Relaxed structures: Al4As3Sb

In Al4As3Sb, every Al atom was replaced by Ga or In. Each began in the structure of Al4As3Sb, and the atoms and the lattice relaxed within its symmetry.

Ga4As3Sb (P3m1), relaxed in PBEsol (VASP):
{"group": "P3m1", "cell": {"a": 4.072, "c": 13.436}, "sites": [["As", "1b", "1/3", "2/3", 0.1877], ["As", "1c", "2/3", "1/3", 0.4304], ["As", "1c", "2/3", "1/3", 0.945], ["Ga", "1b", "1/3", "2/3", 0.0041], ["Ga", "1b", "1/3", "2/3", 0.4893], ["Ga", "1c", "2/3", "1/3", 0.2466], ["Ga", "1c", "2/3", "1/3", 0.7626], ["Sb", "1b", "1/3", "2/3", 0.6863]]}

In4As3Sb (P3m1), relaxed in PBEsol (VASP):
{"group": "P3m1", "cell": {"a": 4.375, "c": 14.388}, "sites": [["As", "1b", "1/3", "2/3", 0.1881], ["As", "1c", "2/3", "1/3", 0.4308], ["As", "1c", "2/3", "1/3", 0.9454], ["In", "1b", "1/3", "2/3", 0.004], ["In", "1b", "1/3", "2/3", 0.4892], ["In", "1c", "2/3", "1/3", 0.2464], ["In", "1c", "2/3", "1/3", 0.7624], ["Sb", "1b", "1/3", "2/3", 0.6856]]}

Ga4As3Sb (P3m1), held on the lattice of Al4As3Sb, relaxed in PBEsol (VASP):
{"group": "P3m1", "cell": {"a": 4.092, "c": 13.48}, "sites": [["As", "1b", "1/3", "2/3", 0.1877], ["As", "1c", "2/3", "1/3", 0.4305], ["As", "1c", "2/3", "1/3", 0.945], ["Ga", "1b", "1/3", "2/3", 0.004], ["Ga", "1b", "1/3", "2/3", 0.4893], ["Ga", "1c", "2/3", "1/3", 0.2465], ["Ga", "1c", "2/3", "1/3", 0.7625], ["Sb", "1b", "1/3", "2/3", 0.6865]]}
